Relaxed structures: TiSiO4

In TiSiO4, every Ti atom was replaced by C, Zr, Sn or Hf. Each began in the structure of TiSiO4, and the atoms and the lattice relaxed within its symmetry.

TiSiO4 (F-43m), relaxed in PBEsol (GPAW):
{"group": "F-43m", "cell": {"a": 7.929}, "sites": [["O", "16e", 0.119, 0.119, 0.619], ["Si", "4b", 0, 0, 0.5], ["Ti", "4d", 0.25, 0.25, 0.75]]}

TiSiO4 (F-43m), relaxed in PBE+rVV10L (VASP):
{"group": "F-43m", "cell": {"a": 7.942}, "sites": [["O", "16e", 0.1186, 0.1186, 0.6186], ["Si", "4b", 0, 0, 0.5], ["Ti", "4d", 0.25, 0.25, 0.75]]}

CSiO4 (F-43m), unstable to distortion according to a learned potential, relaxed in PBE+rVV10L (VASP):
{"group": "F-43m", "cell": {"a": 6.869}, "sites": [["C", "4d", 0.25, 0.25, 0.75], ["O", "16e", 0.1347, 0.1347, 0.6347], ["Si", "4b", 0, 0, 0.5]]}

ZrSiO4 (F-43m), held on the lattice of TiSiO4, relaxed in PBEsol (GPAW):
{"group": "F-43m", "cell": {"a": 7.929}, "sites": [["O", "16e", 0.1149, 0.1149, 0.6149], ["Si", "4b", 0, 0, 0.5], ["Zr", "4d", 0.25, 0.25, 0.75]]}

ZrSiO4 (F-43m), held on the lattice of TiSiO4, relaxed in PBE (CP2K):
{"group": "F-43m", "cell": {"a": 7.956}, "sites": [["O", "16e", 0.1139, 0.1139, 0.6139], ["Si", "4b", 0, 0, 0.5], ["Zr", "4d", 0.25, 0.25, 0.75]]}
